Relaxed structures: TiB2

The amount of Pb in TiB2 was varied, by putting it in place of one Ti atom in cells of 54, 24 and 12 atoms. In each cell the atoms and the lattice relaxed.

TiB2 (P6/mmm), relaxed in WC (GPAW):
{"group": "P6/mmm", "cell": {"a": 3.019, "c": 3.196}, "sites": [["B", "2d", "1/3", "2/3", 0.5], ["Ti", "1a", 0, 0, 0]]}

TiB2 (P6/mmm), relaxed in MS2 (VASP):
{"group": "P6/mmm", "cell": {"a": 3.011, "c": 3.239}, "sites": [["B", "2d", "1/3", "2/3", 0.5], ["Ti", "1a", 0, 0, 0]]}

Pb substituting for Ti in TiB2 (P6/mmm), 5.56% Pb, relaxed in r2SCAN (our DFT code):
{"group": "R-3m", "cell": {"a": 9.094, "c": 19.761}, "sites": [["B", "18h", 0.1071, 0.5536, 0.7562], ["B", "18h", 0.1072, 0.5536, 0.5769], ["B", "18h", 0.1106, 0.5553, 0.9173], ["B", "18h", 0.1107, 0.2213, 0.5832], ["B", "18h", 0.111, 0.2219, 0.4166], ["B", "18h", 0.111, 0.222, 0.7499], ["Pb", "3a", 0, 0, 0], ["Ti", "3b", 0, 0, 0.5], ["Ti", "6c", 0, 0, 0.1696], ["Ti", "6c", 0, 0, 0.3333], ["Ti", "18f", 0, 0.3324, 0], ["Ti", "18g", 0, 0.3314, 0.5]]}

Pb substituting for Ti in TiB2 (P6/mmm), 5.56% Pb, relaxed in PBEsol (our DFT code):
{"group": "R-3m", "cell": {"a": 9.072, "c": 19.517}, "sites": [["B", "18h", 0.1071, 0.5536, 0.7562], ["B", "18h", 0.1072, 0.5536, 0.5769], ["B", "18h", 0.1106, 0.5553, 0.9173], ["B", "18h", 0.1106, 0.2213, 0.5833], ["B", "18h", 0.1109, 0.2219, 0.4165], ["B", "18h", 0.111, 0.222, 0.7499], ["Pb", "3a", 0, 0, 0], ["Ti", "3b", 0, 0, 0.5], ["Ti", "6c", 0, 0, 0.1697], ["Ti", "6c", 0, 0, 0.3333], ["Ti", "18f", 0, 0.3324, 0], ["Ti", "18g", 0, 0.3314, 0.5]]}

Pb substituting for Ti in TiB2 (P6/mmm), 5.56% Pb, relaxed in HSE06 (our DFT code):
{"group": "R-3m", "cell": {"a": 9.063, "c": 19.602}, "sites": [["B", "18h", 0.1072, 0.5536, 0.756], ["B", "18h", 0.1072, 0.5536, 0.5771], ["B", "18h", 0.1106, 0.5553, 0.9174], ["B", "18h", 0.1106, 0.2213, 0.5833], ["B", "18h", 0.111, 0.2219, 0.4166], ["B", "18h", 0.111, 0.2219, 0.75], ["Pb", "3a", 0, 0, 0], ["Ti", "3b", 0, 0, 0.5], ["Ti", "6c", 0, 0, 0.1697], ["Ti", "6c", 0, 0, 0.3333], ["Ti", "18f", 0, 0.3322, 0], ["Ti", "18g", 0, 0.3315, 0.5]]}

Pb substituting for Ti in TiB2 (P6/mmm), 12.5% Pb, relaxed in r2SCAN (our DFT code):
{"group": "P6/mmm", "cell": {"a": 6.071, "c": 6.83}, "sites": [["B", "4h", "1/3", "2/3", 0.2555], ["B", "12o", 0.1694, 0.3389, 0.2693], ["Pb", "1a", 0, 0, 0], ["Ti", "1b", 0, 0, 0.5], ["Ti", "3f", 0, 0.5, 0], ["Ti", "3g", 0, 0.5, 0.5]]}

Pb substituting for Ti in TiB2 (P6/mmm), 12.5% Pb, relaxed in PBEsol (our DFT code):
{"group": "P6/mmm", "cell": {"a": 6.057, "c": 6.73}, "sites": [["B", "4h", "1/3", "2/3", 0.2542], ["B", "12o", 0.1694, 0.3389, 0.269], ["Pb", "1a", 0, 0, 0], ["Ti", "1b", 0, 0, 0.5], ["Ti", "3f", 0, 0.5, 0], ["Ti", "3g", 0, 0.5, 0.5]]}

Pb substituting for Ti in TiB2 (P6/mmm), 12.5% Pb, relaxed in HSE06 (our DFT code):
{"group": "P6/mmm", "cell": {"a": 6.052, "c": 6.768}, "sites": [["B", "4h", "1/3", "2/3", 0.2555], ["B", "12o", 0.1694, 0.3388, 0.2689], ["Pb", "1a", 0, 0, 0], ["Ti", "1b", 0, 0, 0.5], ["Ti", "3f", 0, 0.5, 0], ["Ti", "3g", 0, 0.5, 0.5]]}

Pb substituting for Ti in TiB2 (P6/mmm), 25% Pb, relaxed in r2SCAN (our DFT code):
{"group": "Fmmm", "cell": {"a": 6.094, "b": 7.18, "c": 10.58}, "sites": [["B", "16j", 0.25, 0.25, 0.0866], ["B", "16m", 0, 0.2387, 0.3306], ["Pb", "4a", 0, 0, 0], ["Ti", "4b", 0, 0, 0.5], ["Ti", "8d", 0.25, 0, 0.25]]}

Pb substituting for Ti in TiB2 (P6/mmm), 25% Pb, relaxed in PBEsol (our DFT code):
{"group": "Fmmm", "cell": {"a": 6.082, "b": 7.078, "c": 10.555}, "sites": [["B", "16j", 0.25, 0.25, 0.0865], ["B", "16m", 0, 0.2376, 0.3306], ["Pb", "4a", 0, 0, 0], ["Ti", "4b", 0, 0, 0.5], ["Ti", "8d", 0.25, 0, 0.25]]}

Pb substituting for Ti in TiB2 (P6/mmm), 25% Pb, relaxed in WC (GPAW):
{"group": "Fmmm", "cell": {"a": 6.081, "b": 7.098, "c": 10.556}, "sites": [["B", "16j", 0.25, 0.25, 0.0865], ["B", "16m", 0, 0.2377, 0.3306], ["Pb", "4a", 0, 0, 0], ["Ti", "4b", 0, 0, 0.5], ["Ti", "8d", 0.25, 0, 0.25]]}

Pb substituting for Ti in TiB2 (P6/mmm), 25% Pb, relaxed in MS2 (VASP):
{"group": "Fmmm", "cell": {"a": 6.06, "b": 7.228, "c": 10.514}, "sites": [["B", "16j", 0.25, 0.25, 0.0863], ["B", "16m", 0, 0.2394, 0.3308], ["Pb", "4a", 0, 0, 0], ["Ti", "4b", 0, 0, 0.5], ["Ti", "8d", 0.25, 0, 0.25]]}

Pb substituting for Ti in TiB2 (P6/mmm), 25% Pb, relaxed in HSE06 (our DFT code):
{"group": "Fmmm", "cell": {"a": 6.075, "b": 7.121, "c": 10.54}, "sites": [["B", "16j", 0.25, 0.25, 0.0865], ["B", "16m", 0, 0.2395, 0.3307], ["Pb", "4a", 0, 0, 0], ["Ti", "4b", 0, 0, 0.5], ["Ti", "8d", 0.25, 0, 0.25]]}

Pb substituting for Ti in TiB2 (P6/mmm), 25% Pb, relaxed in AM05 (SIESTA):
{"group": "Fmmm", "cell": {"a": 6.131, "b": 7.037, "c": 10.626}, "sites": [["B", "16j", 0.25, 0.25, 0.0866], ["B", "16m", 0, 0.2366, 0.3306], ["Pb", "4a", 0, 0, 0], ["Ti", "4b", 0, 0, 0.5], ["Ti", "8d", 0.25, 0, 0.25]]}
